Relaxed structures: Ga2Al2Te5Se

In Ga2Al2Te5Se, every Al atom was replaced by In or Sb. Each began in the structure of Ga2Al2Te5Se, and the atoms and the lattice relaxed within its symmetry.

Ga2In2Te5Se (Cm), relaxed in rVV10:
{"group": "Cm", "cell": {"a": 21.575, "b": 4.297, "c": 6.956, "beta": 90.98}, "sites": [["Ga", "2a", 0.1146, 0, 0.0032], ["Ga", "2a", 0.3872, 0.5, 0.4979], ["In", "2a", 0.1578, 0.5, 0.5451], ["In", "2a", 0.3358, 0, 0.0575], ["Se", "2a", 0.1004, 0, 0.3516], ["Te", "2a", 0.0554, 0.5, 0.8432], ["Te", "2a", 0.2207, 0, 0.8029], ["Te", "2a", 0.276, 0.5, 0.3093], ["Te", "2a", 0.4055, 0.5, 0.8719], ["Te", "2a", 0.4464, 0, 0.3502]]}

Ga2In2Te5Se (Cm), relaxed in HSE06+D3(BJ):
{"group": "Cm", "cell": {"a": 20.934, "b": 4.143, "c": 6.734, "beta": 90.69}, "sites": [["Ga", "2a", 0.1147, 0, 0.5055], ["Ga", "2a", 0.3841, 0.5, 0.995], ["In", "2a", 0.1638, 0.5, 0.9418], ["In", "2a", 0.3422, 0, 0.4508], ["Se", "2a", 0.3986, 0.5, 0.6449], ["Te", "2a", 0.0541, 0.5, 0.6527], ["Te", "2a", 0.095, 0, 0.1312], ["Te", "2a", 0.2255, 0, 0.6935], ["Te", "2a", 0.278, 0.5, 0.1982], ["Te", "2a", 0.4441, 0, 0.1537]]}

Ga2Sb2Te5Se (Cm), unstable to distortion according to a learned potential, relaxed in r2SCAN+D3(BJ):
{"group": "Cm", "cell": {"a": 22.911, "b": 4.215, "c": 6.721, "beta": 93.21}, "sites": [["Ga", "2a", 0.1133, 0, 0.9849], ["Ga", "2a", 0.3857, 0.5, 0.5137], ["Sb", "2a", 0.156, 0.5, 0.5372], ["Sb", "2a", 0.3414, 0, 0.0696], ["Se", "2a", 0.0917, 0, 0.3265], ["Te", "2a", 0.059, 0.5, 0.8063], ["Te", "2a", 0.2139, 0, 0.8182], ["Te", "2a", 0.2825, 0.5, 0.3314], ["Te", "2a", 0.4162, 0.5, 0.887], ["Te", "2a", 0.4403, 0, 0.358]]}

Ga2Sb2Te5Se (Cm), unstable to distortion according to a learned potential, relaxed in rVV10:
{"group": "Cm", "cell": {"a": 22.735, "b": 4.308, "c": 6.879, "beta": 93.25}, "sites": [["Ga", "2a", 0.1122, 0, 0.9853], ["Ga", "2a", 0.3877, 0.5, 0.5134], ["Sb", "2a", 0.1553, 0.5, 0.5366], ["Sb", "2a", 0.3414, 0, 0.0699], ["Se", "2a", 0.0899, 0, 0.3272], ["Te", "2a", 0.0554, 0.5, 0.8099], ["Te", "2a", 0.2155, 0, 0.8145], ["Te", "2a", 0.281, 0.5, 0.3292], ["Te", "2a", 0.4174, 0.5, 0.8882], ["Te", "2a", 0.4443, 0, 0.3586]]}

Ga2Sb2Te5Se (Cm), unstable to distortion according to a learned potential, relaxed in HSE06+D3(BJ):
{"group": "Cm", "cell": {"a": 22.209, "b": 4.149, "c": 6.597, "beta": 93.45}, "sites": [["Ga", "2a", 0.1114, 0, 0.9827], ["Ga", "2a", 0.3883, 0.5, 0.5162], ["Sb", "2a", 0.1543, 0.5, 0.5341], ["Sb", "2a", 0.3425, 0, 0.0706], ["Se", "2a", 0.0875, 0, 0.3273], ["Te", "2a", 0.0549, 0.5, 0.8007], ["Te", "2a", 0.2146, 0, 0.8166], ["Te", "2a", 0.282, 0.5, 0.3324], ["Te", "2a", 0.4199, 0.5, 0.8945], ["Te", "2a", 0.4445, 0, 0.3578]]}

Ga2Sb2Te5Se (Cm), held on the lattice of Ga2Al2Te5Se, relaxed in r2SCAN+D3(BJ):
{"group": "Cm", "cell": {"a": 21.061, "b": 4.049, "c": 6.591, "beta": 90.78}, "sites": [["Ga", "2a", 0.1153, 0, 0.0052], ["Ga", "2a", 0.386, 0.5, 0.4864], ["Sb", "2a", 0.1537, 0.5, 0.5525], ["Sb", "2a", 0.3419, 0, 0.0603], ["Se", "2a", 0.087, 0, 0.3509], ["Te", "2a", 0.0519, 0.5, 0.8476], ["Te", "2a", 0.2221, 0, 0.8128], ["Te", "2a", 0.2744, 0.5, 0.3191], ["Te", "2a", 0.4172, 0.5, 0.8584], ["Te", "2a", 0.4507, 0, 0.3397]]}

Ga2Sb2Te5Se (Cm), held on the lattice of Ga2Al2Te5Se, relaxed in rVV10:
{"group": "Cm", "cell": {"a": 21.038, "b": 4.141, "c": 6.708, "beta": 91.0}, "sites": [["Ga", "2a", 0.1143, 0, 0.5118], ["Ga", "2a", 0.383, 0.5, 0.9949], ["Sb", "2a", 0.1578, 0.5, 0.9384], ["Sb", "2a", 0.3479, 0, 0.4491], ["Se", "2a", 0.4151, 0.5, 0.6497], ["Te", "2a", 0.0473, 0.5, 0.6544], ["Te", "2a", 0.0819, 0, 0.1383], ["Te", "2a", 0.2277, 0, 0.6866], ["Te", "2a", 0.2757, 0.5, 0.1971], ["Te", "2a", 0.4493, 0, 0.1469]]}

Ga2Sb2Te5Se (Cm), held on the lattice of Ga2Al2Te5Se, relaxed in HSE06+D3(BJ):
{"group": "Cm", "cell": {"a": 20.304, "b": 3.999, "c": 6.505, "beta": 90.97}, "sites": [["Ga", "2a", 0.1243, 0, 0.0094], ["Ga", "2a", 0.3792, 0.5, 0.4883], ["Sb", "2a", 0.1503, 0.5, 0.5543], ["Sb", "2a", 0.3433, 0, 0.0621], ["Se", "2a", 0.0841, 0, 0.3509], ["Te", "2a", 0.0531, 0.5, 0.8685], ["Te", "2a", 0.2293, 0, 0.7874], ["Te", "2a", 0.2668, 0.5, 0.298], ["Te", "2a", 0.4188, 0.5, 0.8592], ["Te", "2a", 0.4507, 0, 0.3548]]}
